Relaxed structures: Co3Ni

Films of Co3Ni with (110) faces were cut to different thicknesses. Each has the bulk's composition, and bare surfaces. Indices refer to the conventional cell of the ordered crystal (P4/mmm). On the cubic axes of the simpler crystal in which Co and Ni aren't told apart, (110) is of the type {100}. The in-plane lattice was held at the bulk's, and all atoms relaxed.

Co3Ni (P4/mmm), spin-polarized, relaxed in vdW-DF-cx (SIESTA):
{"group": "P4/mmm", "cell": {"a": 2.449, "c": 6.998}, "sites": [["Co", "1b", 0, 0, 0.5], ["Co", "2h", 0.5, 0.5, 0.252], ["Ni", "1a", 0, 0, 0]]}

The (110) surface of Co3Ni (P4/mmm), 3.4 Å film, spin-polarized, relaxed in PBEsol (VASP):
8
Lattice="6.9676 0 0 0 3.4488 0 0 0 14.7244" pbc="T T F"
Ni 0 1.724 6.55
Co 1.756 0 6.588
Co 5.212 0 6.588
Co 3.484 1.724 6.565
Co 1.756 1.724 8.137
Co 5.212 1.724 8.137
Ni 0 0 8.175
Co 3.484 0 8.159

The (110) surface of Co3Ni (P4/mmm), 3.4 Å film, spin-polarized, relaxed in vdW-DF-cx (SIESTA):
8
Lattice="7.001 0 0 0 3.4624 0 0 0 14.7244" pbc="T T F"
Ni 0 1.731 6.539
Co 1.762 0 6.583
Co 5.239 0 6.583
Co 3.501 1.731 6.564
Co 1.762 1.731 8.141
Co 5.239 1.731 8.141
Ni 0 0 8.185
Co 3.501 0 8.16

The (110) surface of Co3Ni (P4/mmm), 5.2 Å film, spin-polarized, relaxed in PBEsol (VASP):
12
Lattice="6.9676 0 0 0 3.4488 0 0 0 16.4488" pbc="T T F"
Co 1.768 0 6.53
Co 5.199 0 6.53
Ni 0 1.724 6.543
Co 3.484 1.724 6.548
Ni 0 0 8.224
Co 3.484 0 8.224
Co 1.757 1.724 8.224
Co 5.211 1.724 8.224
Co 1.768 0 9.919
Co 5.199 0 9.919
Ni 0 1.724 9.905
Co 3.484 1.724 9.9

The (110) surface of Co3Ni (P4/mmm), 5.2 Å film, spin-polarized, relaxed in vdW-DF-cx (SIESTA):
12
Lattice="7.001 0 0 0 3.4624 0 0 0 16.4488" pbc="T T F"
Co 1.781 0 6.524
Co 5.221 0 6.524
Ni 0 1.731 6.54
Co 3.501 1.731 6.541
Ni 0 0 8.224
Co 3.501 0 8.224
Co 1.766 1.731 8.224
Co 5.235 1.731 8.224
Co 1.781 0 9.924
Co 5.221 0 9.924
Ni 0 1.731 9.909
Co 3.501 1.731 9.908

The (110) surface of Co3Ni (P4/mmm), 6.9 Å film, spin-polarized, relaxed in PBEsol (VASP):
16
Lattice="6.9676 0 0 0 3.4488 0 0 0 18.1731" pbc="T T F"
Co 1.771 0 6.547
Co 5.197 0 6.547
Ni 0 1.724 6.544
Co 3.484 1.724 6.548
Ni 0 0 8.21
Co 3.484 0 8.211
Co 1.757 1.724 8.183
Co 5.211 1.724 8.183
Co 1.757 0 9.99
Co 5.211 0 9.99
Ni 0 1.724 9.963
Co 3.484 1.724 9.962
Ni 0 0 11.629
Co 3.484 0 11.625
Co 1.771 1.724 11.626
Co 5.197 1.724 11.626

The (110) surface of Co3Ni (P4/mmm), 6.9 Å film, spin-polarized, relaxed in vdW-DF-cx (SIESTA):
16
Lattice="7.001 0 0 0 3.4624 0 0 0 18.1731" pbc="T T F"
Co 1.779 0 6.54
Co 5.222 0 6.54
Ni 0 1.731 6.537
Co 3.501 1.731 6.543
Ni 0 0 8.209
Co 3.501 0 8.212
Co 1.763 1.731 8.183
Co 5.238 1.731 8.183
Co 1.763 0 9.99
Co 5.238 0 9.99
Ni 0 1.731 9.964
Co 3.501 1.731 9.961
Ni 0 0 11.637
Co 3.501 0 11.631
Co 1.779 1.731 11.633
Co 5.222 1.731 11.633
